Relaxed structures: La8AsSe4S3

One point defect at a time was put into La8AsSe4S3: S vacancy; La vacancy (next to 3 S and 3 Se); La vacancy (next to 1 As, 2 S and 3 Se). The perfect cell has 32 atoms. Its lattice was held, and the atoms relaxed.

La8AsSe4S3 (R-3m), relaxed in r2SCAN+D3(BJ):
{"group": "R-3m", "cell": {"a": 8.468, "c": 20.96}, "sites": [["As", "3a", 0, 0, 0], ["La", "6c", 0, 0, 0.2559], ["La", "18h", 0.0043, 0.5021, 0.2547], ["S", "9e", 0, 0.5, 0], ["Se", "3b", 0, 0, 0.5], ["Se", "9d", 0, 0.5, 0.5]]}

A neutral S vacancy in La8AsSe4S3 (R-3m), 32-atom cell, relaxed in r2SCAN:
{"group": "C2/m", "cell": {"a": 14.743, "b": 8.512, "c": 14.881, "beta": 109.28}, "sites": [["As", "2a", 0, 0, 0], ["As", "2d", 0, 0.5, 0.5], ["La", "4i", 0.1275, 0.5, 0.8821], ["La", "4i", 0.1292, 0, 0.882], ["La", "4i", 0.1298, 0.5, 0.3827], ["La", "4i", 0.1313, 0, 0.3813], ["La", "8j", 0.1241, 0.2521, 0.1193], ["La", "8j", 0.1261, 0.2518, 0.6201], ["S", "2b", 0, 0.5, 0], ["S", "4e", 0.25, 0.25, 0], ["S", "4f", 0.25, 0.25, 0.5], ["Se", "4i", 0.2495, 0, 0.7499], ["Se", "4i", 0.2496, 0.5, 0.7501], ["Se", "8j", 0.0001, 0.2492, 0.7498]]}

A neutral S vacancy in La8AsSe4S3 (R-3m), 32-atom cell, relaxed in PBEsol:
{"group": "C2/m", "cell": {"a": 14.537, "b": 8.393, "c": 14.66, "beta": 109.3}, "sites": [["As", "2a", 0, 0, 0], ["As", "2d", 0, 0.5, 0.5], ["La", "4i", 0.1272, 0.5, 0.8816], ["La", "4i", 0.1293, 0, 0.8811], ["La", "4i", 0.1298, 0.5, 0.3817], ["La", "4i", 0.131, 0, 0.3805], ["La", "8j", 0.1244, 0.2529, 0.12], ["La", "8j", 0.1266, 0.2515, 0.621], ["S", "2b", 0, 0.5, 0], ["S", "4e", 0.25, 0.25, 0], ["S", "4f", 0.25, 0.25, 0.5], ["Se", "4i", 0.2493, 0, 0.7497], ["Se", "4i", 0.2496, 0.5, 0.7498], ["Se", "8j", 0, 0.2491, 0.7496]]}

A neutral La vacancy (next to 3 S and 3 Se) in La8AsSe4S3 (R-3m), 32-atom cell, relaxed in r2SCAN:
{"group": "R3m", "cell": {"a": 8.512, "c": 42.139}, "sites": [["As", "3a", 0, 0, 0.0004], ["As", "3a", 0, 0, 0.5005], ["La", "3a", 0, 0, 0.1249], ["La", "3a", 0, 0, 0.3721], ["La", "3a", 0, 0, 0.6287], ["La", "9b", 0.0007, 0.5003, 0.6267], ["La", "9b", 0.0019, 0.501, 0.8734], ["La", "9b", 0.0051, 0.5025, 0.3728], ["La", "9b", 0.1685, 0.3371, 0.4613], ["S", "9b", 0.0025, 0.5013, 0.9998], ["S", "9b", 0.1724, 0.3448, 0.8323], ["Se", "3a", 0, 0, 0.2502], ["Se", "3a", 0, 0, 0.7508], ["Se", "9b", 0.0043, 0.5022, 0.2505], ["Se", "9b", 0.1685, 0.3371, 0.0833]]}

A neutral La vacancy (next to 3 S and 3 Se) in La8AsSe4S3 (R-3m), 32-atom cell, relaxed in PBEsol:
{"group": "R3m", "cell": {"a": 8.393, "c": 41.507}, "sites": [["As", "3a", 0, 0, 0.0004], ["As", "3a", 0, 0, 0.5005], ["La", "3a", 0, 0, 0.125], ["La", "3a", 0, 0, 0.3722], ["La", "3a", 0, 0, 0.6283], ["La", "9b", 0.0032, 0.5016, 0.8735], ["La", "9b", 0.0053, 0.5027, 0.3732], ["La", "9b", 0.1671, 0.3343, 0.9599], ["La", "9b", 0.1691, 0.3383, 0.461], ["S", "9b", 0.0013, 0.5007, 0.9999], ["S", "9b", 0.1717, 0.3434, 0.8325], ["Se", "3a", 0, 0, 0.2502], ["Se", "3a", 0, 0, 0.7507], ["Se", "9b", 0.002, 0.501, 0.2502], ["Se", "9b", 0.1687, 0.3373, 0.0833]]}

A neutral La vacancy (next to 1 As, 2 S and 3 Se) in La8AsSe4S3 (R-3m), 32-atom cell, relaxed in r2SCAN:
31
Lattice="-8.512 0 0 -4.256 -7.3716 0 4.256 -2.4572 14.0464" pbc="T T T"
S -6.386 -3.604 0.039
S -4.328 -0.039 0.039
La -8.505 -4.918 1.612
La -4.269 -4.901 1.621
La -2.147 -1.224 1.621
La -6.401 -1.219 1.736
Se -6.387 -6.141 3.498
Se -2.126 -6.113 3.512
Se -4.247 -2.462 3.492
Se -0.025 -2.474 3.512
La -8.511 -7.403 5.367
La -4.25 -7.375 5.384
La -6.357 -3.671 5.367
La -2.155 -3.67 5.378
S -4.241 -4.915 7.034
As -0.001 -4.914 7.029
S -6.382 -1.23 7.028
S -2.12 -1.241 7.034
La -6.351 -6.162 8.666
La -2.133 -6.182 8.712
La -4.271 -2.449 8.686
La 0.032 -2.433 8.712
Se -8.481 -7.361 10.519
Se -6.378 -3.718 10.519
Se -2.12 -3.691 10.526
Se -4.247 -7.377 10.551
La -6.373 -8.598 12.365
La -4.252 -4.925 12.365
La 0.008 -4.919 12.379
S -6.381 -6.145 14.015
As -4.249 -2.461 14.041

A neutral La vacancy (next to 1 As, 2 S and 3 Se) in La8AsSe4S3 (R-3m), 32-atom cell, relaxed in PBEsol:
31
Lattice="-8.3928 0 0 -4.1964 -7.2684 0 4.1964 -2.4228 13.8358" pbc="T T T"
S -6.297 -3.564 0.03
S -4.259 -0.033 0.03
La -8.384 -4.851 1.595
La -4.21 -4.823 1.61
La -2.125 -1.211 1.61
La -6.31 -1.203 1.707
Se -6.297 -6.056 3.447
Se -4.191 -2.426 3.44
Se -2.096 -6.027 3.459
Se -0.025 -2.439 3.459
La -8.391 -7.304 5.273
La -4.192 -7.271 5.294
La -6.263 -3.618 5.273
La -2.129 -3.616 5.286
As -8.389 -4.848 6.925
S -4.185 -4.847 6.927
S -6.291 -1.214 6.92
S -2.091 -1.221 6.927
La -6.253 -6.081 8.554
La -2.109 -6.095 8.585
La -4.206 -2.417 8.561
La 0.027 -2.394 8.585
Se -8.378 -7.265 10.372
Se -4.166 -7.286 10.408
Se -6.29 -3.649 10.372
Se -2.089 -3.64 10.369
La -6.277 -8.475 12.173
La -4.192 -4.863 12.173
La 0.007 -4.849 12.192
As -0.009 -9.686 13.818
S -6.291 -6.059 13.808

A neutral La vacancy (next to 1 As, 2 S and 3 Se) in La8AsSe4S3 (R-3m), 32-atom cell, relaxed in r2SCAN+D3(BJ):
31
Lattice="-8.4681 0 0 -4.234 -7.3336 0 4.234 -2.4445 13.9736" pbc="T T T"
S -6.354 -3.596 0.03
S -4.297 -0.033 0.03
La -8.459 -4.894 1.604
La -4.248 -4.874 1.614
La -2.137 -1.217 1.614
La -6.368 -1.213 1.72
Se -6.354 -6.11 3.48
Se -2.115 -6.082 3.492
Se -0.024 -2.461 3.492
Se -4.227 -2.449 3.473
La -8.467 -7.365 5.336
La -6.323 -3.652 5.336
La -2.144 -3.651 5.348
La -4.229 -7.336 5.354
S -4.221 -4.891 6.999
As 0.001 -4.89 6.994
S -6.349 -1.223 6.989
S -2.109 -1.233 6.999
La -6.316 -6.131 8.632
La -4.249 -2.436 8.644
La -2.123 -6.151 8.669
La 0.031 -2.419 8.669
Se -8.449 -7.329 10.474
Se -4.212 -7.347 10.508
Se -6.345 -3.686 10.474
Se -2.109 -3.671 10.47
La -6.339 -8.553 12.298
La -4.23 -4.901 12.298
La 0.007 -4.893 12.313
S -6.348 -6.113 13.944
As -4.236 -2.443 13.96
